Computed properties of Hf5Co (Cmmm)

Hf5Co was built from V5Co (Cmmm) by replacing V by Hf.

Structure relaxed by PBEsol in the program VASP. Also run on that structure: the hybrid HSE06 (VASP). Relaxed separately: the machine-learned potential MACE-MPA-0.

Computing times, on virtual CPUs of a shared Intel Xeon server
Method | k-points | One run
PBEsol (VASP) | 12×9×12 | not given
r2SCAN (VASP) | 12×9×12 | not given
HSE06 (VASP) | 10×8×10 | not given
MACE-MPA-0 | n/a | under 1 s on 1 CPU
PBEsol+DMFT (w2dynamics) | 12×8×12 | 7.4 min on 8 CPUs
One run is the wall time to compute the 6-atom cell from scratch, at fixed geometry with those k-points, plus any analysis of its bands, orbitals and charges, which differs between methods. HSE06 (VASP) takes its exact exchange from every second k-point along each axis. DMFT's k-points and times are for primitive cells, which can have fewer atoms, and one run covers its bands and all the iterations of its loop.

A machine-learned potential finds that this structure, once disturbed, distorts and gains at least 99 meV per atom. The properties listed below are for a state with no moment on Co. HSE06 tends to make a metal's bands too wide and its moments too large, so a GGA is often nearer to measurement. The density of states is a broadened average over interpolated bands, and can be 20% or more from the value at the Fermi level itself.

The crystal is orthorhombic, Cmmm (No. 65), with a = 3.182 Å, b = 14.495 Å, c = 4.963 Å. Its sites are Hf 2a (0, 0, 0), 4i (0, 0.3335, 0), 4j (0, 0.1479, 1/2); Co 2c (0, 1/2, 1/2).

Property | Method and value
Formation energy (eV/atom) | PBEsol gives 0.050, MACE-MPA-0 gives 0.036
Volume per atom (Å³) | PBEsol gives 19.07, MACE-MPA-0 gives 19.86
Density of states at E_F (states/eV per atom) | PBEsol gives 1.25, HSE06 gives 0.87

It has no band gap in PBEsol, and the states at the Fermi level are mainly Hf d. It has none in HSE06 either. Dynamical mean-field theory (PBEsol+DMFT in w2dynamics; U = 7.3 eV and J = 0.88 eV on Co d) describes the paramagnet at 600 K. Such results depend on U and J. The paramagnet is a Fermi liquid. It has a mass enhancement of 1.1 and no large unscreened d moment.

At 0 K, MACE-MPA-0 finds a vibration that is very soft or unstable. In PBEsol it is unstable against its elements.